Crystal record: PbCdSe2 (P-6m2)

This crystal was built from PbZnTe2 (P-6m2; itself made from InSe by substitution) by replacing Zn by Cd, then replacing Te by Se.

How was it computed?
Structure relaxed by PBE+D3(BJ) in the program GPAW.

Computing times, on virtual CPUs of a shared server
Method | k-points | One run
PBE+D3(BJ) (GPAW) | 11×11×3 | 2.6 min on 4 CPUs
SCAN (VASP) | 11×11×3 | not given
One run is the wall time to compute the 8-atom cell from scratch, at fixed geometry with those k-points, plus any analysis of its bands, orbitals and charges, which differs between methods.

A machine-learned potential finds that this structure, once disturbed, distorts and gains at least 133 meV per atom. The density of states is a broadened average over interpolated bands, and can be 20% or more from the value at the Fermi level itself. The orbitals' densities at the program's own Fermi level add up to more than the PBE+D3(BJ) density of states. Two such values in three are over 10% too low, and some by half.

Where are the atoms?
data_PbCdSe2
_symmetry_space_group_name_H-M 'P-6m2'
_symmetry_Int_Tables_number 187
_cell_length_a 4.313
_cell_length_b 4.313
_cell_length_c 16.593
_cell_angle_alpha 90
_cell_angle_beta 90
_cell_angle_gamma 120
loop_
_atom_site_label
_atom_site_fract_x
_atom_site_fract_y
_atom_site_fract_z
Cd1 0.6667 0.3333 0.0991
Se1 0.6667 0.3333 0.303
Se2 0 0 0.1307
Pb1 0 0 0.3872

What does the calculation predict?
Method | Formation energy (eV/atom) | Volume per atom (Å³) | Density of states at E_F (states/eV per atom)
PBE+D3(BJ) | −0.257 | 33.42 | 0.04

It has no band gap in PBE+D3(BJ), and the states at the Fermi level are mainly Se p.

What is known of its stability?
At 0 K, local-orbital LDA in the program SIESTA finds a vibration that is very soft or unstable.